Trigonal Ga3Al5N7As from first principles

Ga3Al5N7As was modelled from Ga3Al5P7As (R3m; itself made from AlP by substitution) by replacing P by N.

Method
Structure relaxed by r2SCAN in the program VASP. Relaxed separately: PBEsol (VASP) and the machine-learned potential MACE-MPA-0.

Computing times, on virtual CPUs of a shared Intel Xeon server
Method | k-points | One run
r2SCAN (VASP) | 11×11×11 | 3.9 min on 12 CPUs
PBEsol (VASP) | 11×11×11 | 3 min on 8 CPUs
HSE06 (VASP) | 6×6×6 | 4.1 h on 16 CPUs
MACE-MPA-0 | n/a | under 1 s on 1 CPU
One run is the wall time to compute the 16-atom cell from scratch, at fixed geometry with those k-points, plus any analysis of its bands, orbitals and charges, which differs between methods.

The density of states is a broadened average over interpolated bands, and can be 20% or more from the value at the Fermi level itself.

Structure
data_Ga3Al5N7As
_symmetry_space_group_name_H-M 'R3m'
_symmetry_Int_Tables_number 160
_cell_length_a 3.189
_cell_length_b 3.189
_cell_length_c 64.874
_cell_angle_alpha 90
_cell_angle_beta 90
_cell_angle_gamma 120
loop_
_atom_site_label
_atom_site_fract_x
_atom_site_fract_y
_atom_site_fract_z
Al1 0 0 0.6263
Al2 0 0 0.8812
Al3 0 0 0.51
Al4 0 0 0.1166
Al5 0 0 0.3714
N1 0 0 0.6554
N2 0 0 0.2841
N3 0 0 0.9102
N4 0 0 0.5389
N5 0 0 0.7747
N6 0 0 0.4006
N7 0 0 0.0293
Ga1 0 0 0.9989
Ga2 0 0 0.2538
Ga3 0 0 0.7441
As1 0 0 0.1545

Properties
Method | Formation energy (eV/atom) | Volume per atom (Å³) | Bulk modulus (GPa) | Density of states within 0.4 eV of E_F (states/eV per atom)
r2SCAN | −0.988 | 11.90 | n/a | 0.08
PBEsol | −0.890 | 11.88 | n/a | 0.14
MACE-MPA-0 | −0.893 | 12.23 | 154 | n/a

It has no band gap in r2SCAN.

Stability
At 0 K, MACE-MPA-0 finds no imaginary vibration in a supercell of 64 atoms.